Relaxed structures: SnGe

Films of SnGe with (001) faces were cut to different thicknesses. Hydrogen caps every broken bond. The in-plane lattice was held at the bulk's, and all atoms relaxed.

The (001) surface of SnGe (Pmma), 6.2 Å film, hydrogen-capped, relaxed in r2SCAN (VASP):
8
Lattice="4.3128 0 0 0 4.3372 0 0 0 19.6142" pbc="T T F"
H 2.416 2.169 6.576
H 4.054 2.169 6.576
Sn 1.078 2.169 7.634
Ge 1.078 0 9.133
Ge 3.235 0 10.481
Sn 3.235 2.169 11.98
H 0.259 2.169 13.038
H 1.897 2.169 13.038

The (001) surface of SnGe (Pmma), 6.2 Å film, hydrogen-capped, relaxed in LDA (CP2K):
8
Lattice="4.2391 0 0 0 4.2584 0 0 0 19.6142" pbc="T T F"
H 2.417 2.129 6.665
H 3.942 2.129 6.665
Sn 1.06 2.129 7.668
Ge 1.06 0 9.142
Ge 3.179 0 10.472
Sn 3.179 2.129 11.946
H 0.297 2.129 12.949
H 1.822 2.129 12.949

The (001) surface of SnGe (Pmma), 12.3 Å film, hydrogen-capped, relaxed in r2SCAN (VASP):
12
Lattice="4.3128 0 0 0 4.3372 0 0 0 25.7704" pbc="T T F"
H 2.418 2.169 6.574
H 4.051 2.169 6.574
Sn 1.078 2.169 7.631
Ge 1.078 0 9.137
Ge 3.235 0 10.486
Sn 3.235 2.169 12.009
Sn 1.078 2.169 13.762
Ge 1.078 0 15.284
Ge 3.235 0 16.633
Sn 3.235 2.169 18.139
H 0.262 2.169 19.196
H 1.894 2.169 19.196

The (001) surface of SnGe (Pmma), 12.3 Å film, hydrogen-capped, relaxed in LDA (CP2K):
12
Lattice="4.2391 0 0 0 4.2584 0 0 0 25.7704" pbc="T T F"
H 2.42 2.129 6.73
H 3.939 2.129 6.73
Sn 1.06 2.129 7.732
Ge 1.06 0 9.215
Ge 3.179 0 10.543
Sn 3.179 2.129 12.036
Sn 1.06 2.129 13.734
Ge 1.06 0 15.228
Ge 3.179 0 16.556
Sn 3.179 2.129 18.038
H 0.3 2.129 19.041
H 1.819 2.129 19.041

The (001) surface of SnGe (Pmma), 18.5 Å film, hydrogen-capped, relaxed in r2SCAN (VASP):
16
Lattice="4.3128 0 0 0 4.3372 0 0 0 31.9266" pbc="T T F"
H 2.42 2.169 6.56
H 4.049 2.169 6.56
Sn 1.078 2.169 7.616
Ge 1.078 0 9.125
Ge 3.235 0 10.473
Sn 3.235 2.169 11.996
Sn 1.078 2.169 13.76
Ge 1.078 0 15.287
Ge 3.235 0 16.639
Sn 3.235 2.169 18.167
Sn 1.078 2.169 19.931
Ge 1.078 0 21.453
Ge 3.235 0 22.802
Sn 3.235 2.169 24.31
H 0.263 2.169 25.367
H 1.893 2.169 25.367

The (001) surface of SnGe (Pmma), 18.5 Å film, hydrogen-capped, relaxed in LDA (CP2K):
16
Lattice="4.2391 0 0 0 4.2584 0 0 0 31.9266" pbc="T T F"
H 2.422 2.129 6.784
H 3.937 2.129 6.784
Sn 1.06 2.129 7.786
Ge 1.06 0 9.27
Ge 3.179 0 10.597
Sn 3.179 2.129 12.091
Sn 1.06 2.129 13.798
Ge 1.06 0 15.298
Ge 3.179 0 16.628
Sn 3.179 2.129 18.128
Sn 1.06 2.129 19.835
Ge 1.06 0 21.329
Ge 3.179 0 22.656
Sn 3.179 2.129 24.141
H 0.302 2.129 25.143
H 1.817 2.129 25.143
